Relaxed structures: BaPbO3

In BaPbO3, a fraction x of the Ba atoms was replaced by Sr. Every composition used one cell of 10 atoms with 2 of these sites, and the atoms and the lattice relaxed.

BaPbO3 (I4/mcm), relaxed in AM05 (VASP):
{"group": "I4/mcm", "cell": {"a": 6.017, "c": 8.766}, "sites": [["Ba", "4b", 0, 0.5, 0.25], ["O", "4a", 0, 0, 0.25], ["O", "8h", 0.1924, 0.3076, 0.5], ["Pb", "4c", 0, 0, 0]]}

BaPbO3 (I4/mcm), relaxed in r2SCAN50 (our DFT code):
{"group": "I4/mcm", "cell": {"a": 5.917, "c": 8.48}, "sites": [["Ba", "4b", 0, 0.5, 0.25], ["O", "4a", 0, 0, 0.25], ["O", "8h", 0.2146, 0.2854, 0.5], ["Pb", "4c", 0, 0, 0]]}

BaPbO3 (I4/mcm), relaxed in LDA (SIESTA):
{"group": "I4/mcm", "cell": {"a": 5.958, "c": 8.763}, "sites": [["Ba", "4b", 0, 0.5, 0.25], ["O", "4a", 0, 0, 0.25], ["O", "8h", 0.1879, 0.3121, 0.5], ["Pb", "4c", 0, 0, 0]]}

BaSrPb2O6 (I-42m), unstable to distortion according to a learned potential, relaxed in PBEsol (our DFT code):
{"group": "I-42m", "cell": {"a": 5.906, "c": 8.687}, "sites": [["Ba", "2a", 0, 0, 0], ["O", "4c", 0, 0.5, 0], ["O", "8i", 0.1828, 0.1828, 0.2629], ["Pb", "4d", 0, 0.5, 0.25], ["Sr", "2b", 0, 0, 0.5]]}

BaSrPb2O6 (I-42m), unstable to distortion according to a learned potential, relaxed in r2SCAN (our DFT code):
{"group": "I-42m", "cell": {"a": 5.929, "c": 8.683}, "sites": [["Ba", "2a", 0, 0, 0], ["O", "4c", 0, 0.5, 0], ["O", "8i", 0.1879, 0.1879, 0.263], ["Pb", "4d", 0, 0.5, 0.25], ["Sr", "2b", 0, 0, 0.5]]}

BaSrPb2O6 (I-42m), unstable to distortion according to a learned potential, relaxed in AM05 (VASP):
{"group": "I-42m", "cell": {"a": 5.941, "c": 8.735}, "sites": [["Ba", "2a", 0, 0, 0], ["O", "4c", 0, 0.5, 0], ["O", "8i", 0.1817, 0.1817, 0.2622], ["Pb", "4d", 0, 0.5, 0.25], ["Sr", "2b", 0, 0, 0.5]]}

BaSrPb2O6 (I-42m), unstable to distortion according to a learned potential, relaxed in r2SCAN50 (our DFT code):
{"group": "I-42m", "cell": {"a": 5.829, "c": 8.475}, "sites": [["Ba", "2a", 0, 0, 0], ["O", "4c", 0, 0.5, 0], ["O", "8i", 0.196, 0.196, 0.262], ["Pb", "4d", 0, 0.5, 0.25], ["Sr", "2b", 0, 0, 0.5]]}

BaSrPb2O6 (I-42m), unstable to distortion according to a learned potential, relaxed in LDA (SIESTA):
{"group": "I-42m", "cell": {"a": 5.87, "c": 8.737}, "sites": [["Ba", "2a", 0, 0, 0], ["O", "4c", 0, 0.5, 0], ["O", "8i", 0.1763, 0.1763, 0.2636], ["Pb", "4d", 0, 0.5, 0.25], ["Sr", "2b", 0, 0, 0.5]]}

SrPbO3 (I4/mcm), unstable to distortion according to a learned potential, relaxed in HSE06 (our DFT code):
{"group": "I4/mcm", "cell": {"a": 5.838, "c": 8.561}, "sites": [["O", "4a", 0, 0, 0.25], ["O", "8h", 0.1798, 0.3202, 0.5], ["Pb", "4c", 0, 0, 0], ["Sr", "4b", 0, 0.5, 0.25]]}

SrPbO3 (I4/mcm), unstable to distortion according to a learned potential, relaxed in AM05 (VASP):
{"group": "I4/mcm", "cell": {"a": 5.877, "c": 8.683}, "sites": [["O", "4a", 0, 0, 0.25], ["O", "8h", 0.1727, 0.3273, 0.5], ["Pb", "4c", 0, 0, 0], ["Sr", "4b", 0, 0.5, 0.25]]}

SrPbO3 (I4/mcm), unstable to distortion according to a learned potential, relaxed in r2SCAN50 (our DFT code):
{"group": "I4/mcm", "cell": {"a": 5.756, "c": 8.422}, "sites": [["O", "4a", 0, 0, 0.25], ["O", "8h", 0.1843, 0.3157, 0.5], ["Pb", "4c", 0, 0, 0], ["Sr", "4b", 0, 0.5, 0.25]]}

SrPbO3 (I4/mcm), unstable to distortion according to a learned potential, relaxed in LDA (SIESTA):
{"group": "I4/mcm", "cell": {"a": 5.795, "c": 8.682}, "sites": [["O", "4a", 0, 0, 0.25], ["O", "8h", 0.1666, 0.3334, 0.5], ["Pb", "4c", 0, 0, 0], ["Sr", "4b", 0, 0.5, 0.25]]}
